Relaxed structures: MnCoP

Biaxial strain was applied to MnCoP in the (100) plane. Positive strain is tensile. The atoms and the rest of the lattice relaxed, so that the only stress is the imposed one.

MnCoP (Pnma), spin-polarized, relaxed in PBEsol:
{"group": "Pnma", "cell": {"a": 5.771, "b": 3.412, "c": 6.592}, "sites": [["Co", "4c", 0.1425, 0.75, 0.9354], ["Mn", "4c", 0.0281, 0.75, 0.3324], ["P", "4c", 0.2351, 0.25, 0.1263]]}

MnCoP (Pnma), -0.5% biaxial strain in the (100) plane, spin-polarized, relaxed in PBEsol:
{"group": "Pnma", "cell": {"a": 5.799, "b": 3.395, "c": 6.559}, "sites": [["Co", "4c", 0.1422, 0.75, 0.9356], ["Mn", "4c", 0.0279, 0.75, 0.3328], ["P", "4c", 0.2347, 0.25, 0.1266]]}

MnCoP (Pnma), -1% biaxial strain in the (100) plane, spin-polarized, relaxed in PBEsol:
{"group": "Pnma", "cell": {"a": 5.828, "b": 3.378, "c": 6.526}, "sites": [["Co", "4c", 0.1417, 0.75, 0.9358], ["Mn", "4c", 0.0277, 0.75, 0.3332], ["P", "4c", 0.2344, 0.25, 0.1269]]}

MnCoP (Pnma), -1.5% biaxial strain in the (100) plane, spin-polarized, relaxed in PBEsol:
{"group": "Pnma", "cell": {"a": 5.857, "b": 3.361, "c": 6.493}, "sites": [["Co", "4c", 0.1413, 0.75, 0.9359], ["Mn", "4c", 0.0276, 0.75, 0.3337], ["P", "4c", 0.2341, 0.25, 0.1272]]}

MnCoP (Pnma), -1.5% biaxial strain in the (100) plane, other dimensions held, spin-polarized, relaxed in PBEsol:
{"group": "Pnma", "cell": {"a": 5.771, "b": 3.361, "c": 6.493}, "sites": [["Co", "4c", 0.1421, 0.75, 0.9361], ["Mn", "4c", 0.0279, 0.75, 0.3331], ["P", "4c", 0.2352, 0.25, 0.127]]}
